Relaxed structures: Zr2NiZnAl2

Biaxial strain was applied to Zr2NiZnAl2 in the (001) plane. Positive strain is tensile. Indices refer to the conventional cell of the ordered crystal (C2/m). The atoms and the rest of the lattice relaxed, so that the only stress is the imposed one.

Zr2NiZnAl2 (C2/m), -1% biaxial strain in the (001) plane, relaxed in PBEsol (GPAW):
{"group": "C2/m", "cell": {"a": 9.797, "b": 3.77, "c": 5.298, "beta": 91.75}, "sites": [["Al", "4i", 0.0869, 0.5, 0.7275], ["Ni", "2c", 0, 0, 0.5], ["Zn", "2a", 0, 0, 0], ["Zr", "4i", 0.2032, 0.5, 0.2442]]}

Zr2NiZnAl2 (C2/m), -2% biaxial strain in the (001) plane, relaxed in PBEsol (GPAW):
{"group": "C2/m", "cell": {"a": 9.699, "b": 3.732, "c": 5.345, "beta": 91.56}, "sites": [["Al", "4i", 0.0886, 0.5, 0.7277], ["Ni", "2c", 0, 0, 0.5], ["Zn", "2a", 0, 0, 0], ["Zr", "4i", 0.2015, 0.5, 0.244]]}

Zr2NiZnAl2 (C2/m), -3% biaxial strain in the (001) plane, relaxed in PBEsol (GPAW):
{"group": "C2/m", "cell": {"a": 9.6, "b": 3.694, "c": 5.388, "beta": 91.36}, "sites": [["Al", "4i", 0.0901, 0.5, 0.7279], ["Ni", "2c", 0, 0, 0.5], ["Zn", "2a", 0, 0, 0], ["Zr", "4i", 0.2001, 0.5, 0.2441]]}

Zr2NiZnAl2 (C2/m), -3% biaxial strain in the (001) plane, other dimensions held, relaxed in PBEsol (GPAW):
{"group": "C2/m", "cell": {"a": 9.6, "b": 3.694, "c": 5.246, "beta": 91.88}, "sites": [["Al", "4i", 0.0881, 0.5, 0.7292], ["Ni", "2c", 0, 0, 0.5], ["Zn", "2a", 0, 0, 0], ["Zr", "4i", 0.2021, 0.5, 0.2449]]}
